Relaxed structures: CdBe3SSe3

One point defect at a time was put into CdBe3SSe3: Se-on-S antisite; Cd-on-S antisite; Cd vacancy. The perfect cell has 32 atoms. Its lattice was held, and the atoms relaxed.

A neutral Se-on-S antisite in CdBe3SSe3 (R3m), 32-atom cell, relaxed in PBEsol (VASP):
{"group": "R3m", "cell": {"a": 14.996, "c": 9.251}, "sites": [["Be", "9b", 0.0859, 0.1718, 0.6643], ["Be", "9b", 0.1693, 0.0847, 0.3337], ["Be", "18c", 0.0863, 0.4142, 0.6642], ["Cd", "3a", 0, 0, 0.9998], ["Cd", "9b", 0.0011, 0.5006, 0.01], ["S", "9b", 0.1667, 0.3335, 0.6082], ["Se", "3a", 0, 0, 0.2733], ["Se", "9b", 0.0912, 0.1824, 0.9066], ["Se", "9b", 0.1531, 0.0765, 0.5759], ["Se", "18c", 0.089, 0.4077, 0.9076]]}

A neutral Cd-on-S antisite in CdBe3SSe3 (R3m), 32-atom cell, spin-polarized, relaxed in PBEsol (VASP):
{"group": "R3m", "cell": {"a": 14.996, "c": 9.251}, "sites": [["Be", "9b", 0.0851, 0.1701, 0.6659], ["Be", "9b", 0.19, 0.095, 0.3263], ["Be", "18c", 0.0898, 0.4153, 0.6587], ["Cd", "3a", 0, 0, 0.048], ["Cd", "3a", 0, 0, 0.3298], ["Cd", "9b", 0.0067, 0.5034, 0.0084], ["S", "9b", 0.0022, 0.5011, 0.2733], ["Se", "9b", 0.087, 0.1741, 0.9103], ["Se", "9b", 0.155, 0.0775, 0.5706], ["Se", "18c", 0.0831, 0.4011, 0.9009]]}

A neutral Cd vacancy in CdBe3SSe3 (R3m), 32-atom cell, spin-polarized, relaxed in PBEsol (VASP):
{"group": "R3m", "cell": {"a": 14.996, "c": 9.251}, "sites": [["Be", "9b", 0.0842, 0.1684, 0.6702], ["Be", "9b", 0.1559, 0.0779, 0.3258], ["Be", "18c", 0.0919, 0.4187, 0.6653], ["Cd", "9b", 0.0007, 0.5003, 0.0071], ["S", "3a", 0, 0, 0.2533], ["S", "9b", 0.0016, 0.5008, 0.2748], ["Se", "9b", 0.0813, 0.1626, 0.9146], ["Se", "9b", 0.1516, 0.0758, 0.5725], ["Se", "18c", 0.0907, 0.4065, 0.9085]]}
